Crystal record: YAgNiB2C (I-4m2)

This crystal was modelled from YRhNiB2C (I-4m2) by replacing Rh by Ag.

Method
The geometry is from r2SCAN (our DFT code, 500 eV cutoff) under symmetry constraints. Values from PBEsol (our DFT code) follow a separate relaxation.

Computing times, on virtual CPUs of a shared AMD EPYC server
Method | k-points | One run
r2SCAN (our DFT code) | 10×10×10 | 57 s on 1 CPU
PBEsol (our DFT code) | 10×10×10 | 43 s on 1 CPU
LAK (VASP) | 10×10×10 | not given
HSE12s (our DFT code) | 8×8×8 | 44 s on 4 CPUs
One run is the wall time to compute the 6-atom cell from scratch, at fixed geometry with those k-points, plus any analysis of its bands, orbitals and charges, which differs between methods.

The properties listed below are for a state with no moment on Ni. The formation energy's elemental references include diamond-cubic C. The plasma energy is the unscreened one, from the bands' slopes on the Fermi surface, which was sampled on a fine grid of its own, and not on the k-mesh. It is not the plasmon's energy, which is shifted by transitions between bands. Among metals that have been measured, Drude fits to optical data mostly come within 10% of such values for simple and noble metals. They are up to about 40% lower for transition metals and their compounds, and lower still for strongly correlated ones. The mean over directions is a root mean square. The resistivity is only the part that phonons cause in a perfect, ordered crystal, by the Boltzmann equation with harmonic phonons and no thermal expansion. In tests, half of 74 compounds measured 1.1 to 2 times r2SCAN's value, or 1.2 to 2.1 times PBEsol's, in part from their defects. A quarter measured more, carbides often several times as much, and a few about a third less than was computed. The mean over directions is the inverse of the mean conductivity, and is near a polycrystal's value.

Properties
Method | Formation energy (eV/atom) | Volume per atom (Å³) | Resistivity from phonons at 300 K (mean over directions), in μΩ cm | Drude plasma energy (mean over directions), in eV
r2SCAN | −0.283 | 12.23 | n/a | 4.63
PBEsol | −0.264 | 11.95 | 36.1 | 4.72

It has no band gap in r2SCAN. It has none in HSE12s either.

Stability
At 0 K, r2SCAN finds an imaginary vibration in a supercell of 384 atoms, which may only come from too few k-points, though PBEsol finds no imaginary vibration in a supercell of 384 atoms.

Structure
data_YAgNiB2C
_symmetry_space_group_name_H-M 'I-4m2'
_symmetry_Int_Tables_number 119
_cell_length_a 3.63
_cell_length_b 3.63
_cell_length_c 11.133
_cell_angle_alpha 90
_cell_angle_beta 90
_cell_angle_gamma 90
loop_
_atom_site_label
_atom_site_fract_x
_atom_site_fract_y
_atom_site_fract_z
B1 0 0 0.3691
C1 0 0 0.5
Ni1 0 0.5 0.25
Y1 0 0 0
Ag1 0.5 0 0.25